Relaxed structures: SiGe

One point defect at a time was put into SiGe: Ge-on-Si antisite; Ge vacancy; F interstitial. The perfect cell has 32 atoms. Its lattice was held, and the atoms relaxed.

A neutral F interstitial in SiGe (F-43m), 32-atom cell, relaxed in PBEsol (GPAW):
33
Lattice="-5.5566 5.5566 -5.5566 -5.5566 -5.5566 -5.5566 -5.5566 5.5566 5.5566" pbc="T T T"
Si -11.113 2.645 -8.441
Si -8.338 -0.002 -8.312
Ge -9.212 3.662 -7.427
Ge -9.695 -1.411 -6.952
Ge -12.479 1.375 -6.939
Si -8.306 -2.778 -5.553
Si -11.059 -0.01 -5.595
Si -8.253 2.706 -5.492
Ge -6.911 -1.398 -4.161
Ge -9.708 1.353 -4.16
Ge -6.903 4.159 -4.157
Ge -15.262 6.854 -4.244
Ge -12.538 4.133 -4.104
Ge -9.673 6.963 -4.136
Si -8.31 -0.013 -2.764
Si -11.089 2.761 -2.775
Si -5.534 2.761 -2.767
Si -8.306 5.542 -2.771
Si -11.101 8.323 -2.778
Ge -12.473 1.38 -1.381
Ge -7.048 1.504 -1.388
Ge -9.73 4.181 -1.404
Ge -12.459 6.91 -1.383
Ge -9.697 9.686 -1.412
F -5.069 -0.652 -0.983
Si -11.098 11.049 -0.053
Si -8.39 2.84 0.025
Si -11.086 5.535 0.003
Si -8.323 8.321 0.004
Si -5.829 0.262 0.234
Ge -6.867 4.159 1.334
Ge -9.708 6.923 1.388
Si -8.214 5.577 2.695
